Relaxed structures: ZnS

In strained ZnS, one S atom in 16 was replaced by P, As or Br. All runs used one cell of 32 atoms, in which the atoms and the lattice normal to the strained plane relaxed.

ZnS (R3m), under -1% of biaxial strain in the (111) plane, relaxed in PBEsol (GPAW):
{"group": "R3m", "cell": {"a": 3.748, "c": 9.337}, "sites": [["S", "3a", 0, 0, 0.2489], ["Zn", "3a", 0, 0, 0.0011]]}

P substituting for S in ZnS (R3m), under -1% of biaxial strain in the (111) plane, 1 in 16, relaxed in PBEsol (GPAW):
{"group": "R3m", "cell": {"a": 14.992, "c": 9.348}, "sites": [["P", "3a", 0, 0, 0.2517], ["S", "9b", 0, 0.5, 0.2512], ["S", "9b", 0.0839, 0.1677, 0.9172], ["S", "9b", 0.1666, 0.0833, 0.5861], ["S", "18c", 0.0005, 0.2509, 0.2507], ["Zn", "3a", 0, 0, 0.4952], ["Zn", "9b", 0.0822, 0.1643, 0.1662], ["Zn", "9b", 0.1663, 0.0832, 0.8335], ["Zn", "9b", 0.1672, 0.3344, 0.8322], ["Zn", "18c", 0.0001, 0.2492, 0.4983]]}

As substituting for S in ZnS (R3m), under -1% of biaxial strain in the (111) plane, 1 in 16, relaxed in PBEsol (GPAW):
{"group": "R3m", "cell": {"a": 14.992, "c": 9.392}, "sites": [["As", "3a", 0, 0, 0.2528], ["S", "9b", 0.0001, 0.5, 0.2515], ["S", "9b", 0.0841, 0.1681, 0.9158], ["S", "9b", 0.1677, 0.0838, 0.5876], ["S", "18c", 0.0002, 0.2515, 0.2513], ["Zn", "3a", 0, 0, 0.5035], ["Zn", "9b", 0.0849, 0.1698, 0.1626], ["Zn", "9b", 0.1669, 0.0834, 0.8338], ["Zn", "9b", 0.1673, 0.3347, 0.8312], ["Zn", "18c", 0.0005, 0.2492, 0.4981]]}

Br substituting for S in ZnS (R3m), under -1% of biaxial strain in the (111) plane, 1 in 16, relaxed in PBEsol (GPAW):
{"group": "R3m", "cell": {"a": 14.992, "c": 9.528}, "sites": [["Br", "3a", 0, 0, 0.2538], ["S", "9b", 0.0003, 0.5002, 0.2521], ["S", "9b", 0.0832, 0.1664, 0.9149], ["S", "9b", 0.17, 0.085, 0.587], ["S", "18c", 0.0829, 0.4147, 0.9201], ["Zn", "3a", 0, 0, 0.5309], ["Zn", "9b", 0.0002, 0.5001, 0.4956], ["Zn", "9b", 0.0933, 0.1867, 0.1538], ["Zn", "9b", 0.1682, 0.0841, 0.8316], ["Zn", "18c", 0.0009, 0.2509, 0.4982]]}
